Relaxed structures: NiFe

The crystal structure of NiFe was changed from P42/mmc to CuPt type, Cmmm, Pmmm or CsCl type. The composition was held, and the atoms and the lattice relaxed within each structure's symmetry.

NiFe (P42/mmc), started as P42/mmc, spin-polarized, relaxed in r2SCAN:
{"group": "P4_2/mmc", "cell": {"a": 3.53, "c": 7.181}, "sites": [["Fe", "2c", 0, 0.5, 0], ["Fe", "2e", 0, 0, 0.25], ["Ni", "2d", 0, 0.5, 0.5], ["Ni", "2f", 0.5, 0.5, 0.25]]}

NiFe (P42/mmc), started as P42/mmc, spin-polarized, relaxed in PBEsol:
{"group": "P4_2/mmc", "cell": {"a": 3.512, "c": 7.005}, "sites": [["Fe", "2c", 0, 0.5, 0], ["Fe", "2e", 0, 0, 0.25], ["Ni", "2d", 0, 0.5, 0.5], ["Ni", "2f", 0.5, 0.5, 0.25]]}

NiFe (R-3m), spin-polarized, relaxed in r2SCAN:
{"group": "R-3m", "cell": {"a": 2.511, "c": 12.304}, "sites": [["Fe", "3a", 0, 0, 0], ["Ni", "3b", 0, 0, 0.5]]}

NiFe (P4/mmm), spin-polarized, relaxed in r2SCAN:
{"group": "P4/mmm", "cell": {"a": 2.511, "c": 3.537}, "sites": [["Fe", "1a", 0, 0, 0], ["Ni", "1d", 0.5, 0.5, 0.5]]}
